Relaxed structures: Fe4NiAl5

In Fe4NiAl5, one Ni atom in 4 was replaced by Ag, Pt or Au. All runs used one cell of 40 atoms, in which the atoms and the lattice relaxed.

Ag substituting for Ni in Fe4NiAl5 (P4/mmm), 1 in 4, spin-polarized, relaxed in PBEsol:
{"group": "I4/mmm", "cell": {"a": 5.75, "c": 28.372}, "sites": [["Ag", "2b", 0, 0, 0.5], ["Al", "8f", 0.25, 0.25, 0.25], ["Al", "16m", 0.2409, 0.2409, 0.0541], ["Al", "16m", 0.2443, 0.2443, 0.3496], ["Fe", "4e", 0, 0, 0.1043], ["Fe", "4e", 0, 0, 0.1992], ["Fe", "4e", 0, 0, 0.2983], ["Fe", "4e", 0, 0, 0.4012], ["Fe", "8g", 0, 0.5, 0.1007], ["Fe", "8g", 0, 0.5, 0.2005], ["Ni", "2a", 0, 0, 0], ["Ni", "4c", 0, 0.5, 0]]}

Ag substituting for Ni in Fe4NiAl5 (P4/mmm), 1 in 4, spin-polarized, relaxed in r2SCAN (doubtful):
{"group": "I4/mmm", "cell": {"a": 5.948, "c": 28.146}, "sites": [["Ag", "2b", 0, 0, 0.5], ["Al", "8f", 0.25, 0.25, 0.25], ["Al", "16m", 0.2326, 0.2326, 0.3493], ["Al", "16m", 0.2402, 0.2402, 0.0528], ["Fe", "4e", 0, 0, 0.1081], ["Fe", "4e", 0, 0, 0.1945], ["Fe", "4e", 0, 0, 0.2954], ["Fe", "4e", 0, 0, 0.4035], ["Fe", "8g", 0, 0.5, 0.1031], ["Fe", "8g", 0, 0.5, 0.2013], ["Ni", "2a", 0, 0, 0], ["Ni", "4c", 0, 0.5, 0]]}

Pt substituting for Ni in Fe4NiAl5 (P4/mmm), 1 in 4, spin-polarized, relaxed in PBEsol:
{"group": "I4/mmm", "cell": {"a": 5.73, "c": 28.423}, "sites": [["Al", "8f", 0.25, 0.25, 0.25], ["Al", "16m", 0.2448, 0.2448, 0.4468], ["Al", "16m", 0.2485, 0.2485, 0.1502], ["Fe", "4e", 0, 0, 0.1002], ["Fe", "4e", 0, 0, 0.2006], ["Fe", "4e", 0, 0, 0.2999], ["Fe", "4e", 0, 0, 0.3982], ["Fe", "8g", 0, 0.5, 0.1008], ["Fe", "8g", 0, 0.5, 0.2003], ["Ni", "2b", 0, 0, 0.5], ["Ni", "4c", 0, 0.5, 0], ["Pt", "2a", 0, 0, 0]]}

Pt substituting for Ni in Fe4NiAl5 (P4/mmm), 1 in 4, spin-polarized, relaxed in r2SCAN (doubtful):
{"group": "I4/mmm", "cell": {"a": 5.922, "c": 28.054}, "sites": [["Al", "8f", 0.25, 0.25, 0.25], ["Al", "16m", 0.2363, 0.2363, 0.1499], ["Al", "16m", 0.2442, 0.2442, 0.4478], ["Fe", "4e", 0, 0, 0.0979], ["Fe", "4e", 0, 0, 0.2041], ["Fe", "4e", 0, 0, 0.3042], ["Fe", "4e", 0, 0, 0.3961], ["Fe", "8g", 0, 0.5, 0.104], ["Fe", "8g", 0, 0.5, 0.1997], ["Ni", "2b", 0, 0, 0.5], ["Ni", "4c", 0, 0.5, 0], ["Pt", "2a", 0, 0, 0]]}

Au substituting for Ni in Fe4NiAl5 (P4/mmm), 1 in 4, spin-polarized, relaxed in PBEsol:
{"group": "I4/mmm", "cell": {"a": 5.751, "c": 28.367}, "sites": [["Al", "8f", 0.25, 0.25, 0.25], ["Al", "16m", 0.2409, 0.2409, 0.4459], ["Al", "16m", 0.2447, 0.2447, 0.1504], ["Au", "2a", 0, 0, 0], ["Fe", "4e", 0, 0, 0.0988], ["Fe", "4e", 0, 0, 0.2015], ["Fe", "4e", 0, 0, 0.3006], ["Fe", "4e", 0, 0, 0.396], ["Fe", "8g", 0, 0.5, 0.1008], ["Fe", "8g", 0, 0.5, 0.2005], ["Ni", "2b", 0, 0, 0.5], ["Ni", "4c", 0, 0.5, 0]]}

Au substituting for Ni in Fe4NiAl5 (P4/mmm), 1 in 4, spin-polarized, relaxed in r2SCAN (doubtful):
{"group": "I4/mmm", "cell": {"a": 5.884, "c": 28.276}, "sites": [["Al", "8f", 0.25, 0.25, 0.25], ["Al", "16m", 0.233, 0.233, 0.1493], ["Al", "16m", 0.2408, 0.2408, 0.4465], ["Au", "2a", 0, 0, 0], ["Fe", "4e", 0, 0, 0.0972], ["Fe", "4e", 0, 0, 0.2034], ["Fe", "4e", 0, 0, 0.3041], ["Fe", "4e", 0, 0, 0.3902], ["Fe", "8g", 0, 0.5, 0.1007], ["Fe", "8g", 0, 0.5, 0.2019], ["Ni", "2b", 0, 0, 0.5], ["Ni", "4c", 0, 0.5, 0]]}
